Relaxed structures: In6AlP3Sb4

In In6AlP3Sb4 at 0.5 GPa, every P atom was replaced by N or As. Each began in the structure of In6AlP3Sb4, and the atoms and the lattice relaxed at 0.5 GPa within its symmetry.

In6AlP3Sb4 (Cm), at 0.5 GPa, relaxed in PBEsol:
{"group": "Cm", "cell": {"a": 7.553, "b": 4.361, "c": 25.153, "beta": 95.75}, "sites": [["Al", "2a", 0.4276, 0, 0.2831], ["In", "2a", 0.001, 0, 0.0029], ["In", "2a", 0.0722, 0.5, 0.7166], ["In", "2a", 0.1433, 0, 0.4296], ["In", "2a", 0.2112, 0.5, 0.1335], ["In", "2a", 0.2823, 0, 0.8471], ["In", "2a", 0.3618, 0.5, 0.5855], ["P", "2a", 0.0382, 0.5, 0.6146], ["P", "2a", 0.1775, 0.5, 0.0323], ["P", "2a", 0.2486, 0, 0.7458], ["Sb", "2a", 0.1058, 0, 0.3176], ["Sb", "2a", 0.3245, 0.5, 0.4732], ["Sb", "2a", 0.3925, 0, 0.1774], ["Sb", "2a", 0.4636, 0.5, 0.8908]]}

In6AlN3Sb4 (Cm), at 0.5 GPa, relaxed in PBEsol:
{"group": "Cm", "cell": {"a": 6.942, "b": 4.003, "c": 24.618, "beta": 95.44}, "sites": [["Al", "2a", 0.4248, 0, 0.2774], ["In", "2a", 0.0012, 0, 0.0043], ["In", "2a", 0.0726, 0.5, 0.7186], ["In", "2a", 0.1453, 0, 0.4354], ["In", "2a", 0.2044, 0.5, 0.1104], ["In", "2a", 0.2755, 0, 0.8259], ["In", "2a", 0.3696, 0.5, 0.6121], ["N", "2a", 0.0426, 0.5, 0.6303], ["N", "2a", 0.1747, 0.5, 0.0237], ["N", "2a", 0.2463, 0, 0.7389], ["Sb", "2a", 0.1067, 0, 0.3222], ["Sb", "2a", 0.3319, 0.5, 0.4939], ["Sb", "2a", 0.3914, 0, 0.1702], ["Sb", "2a", 0.4629, 0.5, 0.8868]]}

In6AlAs3Sb4 (Cm), at 0.5 GPa, relaxed in PBEsol:
{"group": "Cm", "cell": {"a": 7.674, "b": 4.43, "c": 25.445, "beta": 95.77}, "sites": [["Al", "2a", 0.072, 0.5, 0.7159], ["As", "2a", 0.2509, 0.5, 0.2529], ["As", "2a", 0.3218, 0, 0.9655], ["As", "2a", 0.4627, 0, 0.3884], ["In", "2a", 0.1399, 0, 0.4199], ["In", "2a", 0.2164, 0.5, 0.1493], ["In", "2a", 0.2874, 0, 0.862], ["In", "2a", 0.3574, 0.5, 0.5723], ["In", "2a", 0.4281, 0, 0.2842], ["In", "2a", 0.499, 0.5, 0.9969], ["Sb", "2a", 0.036, 0, 0.1079], ["Sb", "2a", 0.1069, 0.5, 0.8205], ["Sb", "2a", 0.177, 0, 0.531], ["Sb", "2a", 0.3945, 0.5, 0.6833]]}
